Triclinic Mg2Pt3Pd8 from first principles

The starting structure is a calculated one from the Alexandria database (agm005631785).

Method
Structure relaxed by r2SCAN in our DFT code. Also run on that structure: the hybrid HSE06 (our DFT code). Relaxed separately: PBEsol (our DFT code) and the machine-learned potential PET-MAD-S 1.6.

Computing times, on virtual CPUs of a shared AMD EPYC server
Method | k-points | One run
r2SCAN (our DFT code) | 8×6×5 | 2.2 min on 2 CPUs
r2SCAN (VASP) | 8×6×5 | not given
PBEsol (our DFT code) | 8×6×5 | 88 s on 2 CPUs
r2SCAN+SOC (our DFT code) | 8×6×5 | 1.8 min on 8 CPUs
HSE06 (our DFT code) | 8×6×5 | 2 min on 12 CPUs
PET-MAD-S 1.6 | n/a | under 1 s on 1 CPU
One run is the wall time to compute the 13-atom cell from scratch, at fixed geometry with those k-points, plus any analysis of its bands, orbitals and charges, which differs between methods.

HSE06 tends to make a metal's bands too wide and its moments too large, so a GGA is often nearer to measurement. The density of states is a broadened average over interpolated bands, and can be 20% or more from the value at the Fermi level itself.

Structure
Triclinic, P-1 (No. 2), with a = 4.775 Å, b = 6.240 Å, c = 7.316 Å, α = 94.8°, β = 108.3°, γ = 105.1°
Mg 2i (0.154, 0.308, 0.769)
Pd 2i (0.082, 0.158, 0.388), 2i (0.230, 0.460, 0.152), 2i (0.308, 0.617, 0.540), 2i (0.537, 0.078, 0.693)
Pt 1a (0, 0, 0), 2i (0.615, 0.228, 0.077)

Properties
Formation energy (eV/atom): r2SCAN gives −0.334, PBEsol gives −0.314, PET-MAD-S 1.6 gives −0.342
Volume per atom (Å³): r2SCAN gives 15.12, PBEsol gives 14.82, PET-MAD-S 1.6 gives 15.13
Bulk modulus (GPa): PBEsol gives 187, PET-MAD-S 1.6 gives 158
Density of states within 0.4 eV of E_F (states/eV per atom): r2SCAN gives 1.02, HSE06 gives 0.76, PBEsol gives 1.07
Shear modulus (GPa): PBEsol gives 65, PET-MAD-S 1.6 gives 48
Debye temperature from elasticity (K): PBEsol gives 307, PET-MAD-S 1.6 gives 265
Highest phonon at Γ (cm⁻¹): PBEsol gives 280, PET-MAD-S 1.6 gives 272

It has no band gap in r2SCAN, and the states at the Fermi level are mainly Pd d and Pt d. It has none in HSE06 either. The force field EAM disagrees on the highest TO phonon at Γ, giving 369 cm⁻¹.

Stability
At 0 K, PBEsol finds no imaginary vibration at the zone centre.